Relaxed structures: Hf3TiN4

One point defect at a time was put into Hf3TiN4: Ti vacancy; Hf-on-Ti antisite. The perfect cell has 32 atoms. Its lattice was held, and the atoms relaxed.

A neutral Hf-on-Ti antisite in Hf3TiN4 (Pm-3m), 32-atom cell, relaxed in PBE (VASP):
{"group": "Im-3m", "cell": {"a": 8.96}, "sites": [["Hf", "2a", 0, 0, 0], ["Hf", "24h", 0, 0.2521, 0.2521], ["N", "8c", 0.25, 0.25, 0.25], ["N", "12d", 0, 0.25, 0.5], ["N", "12e", 0, 0, 0.2505], ["Ti", "6b", 0, 0, 0.5]]}
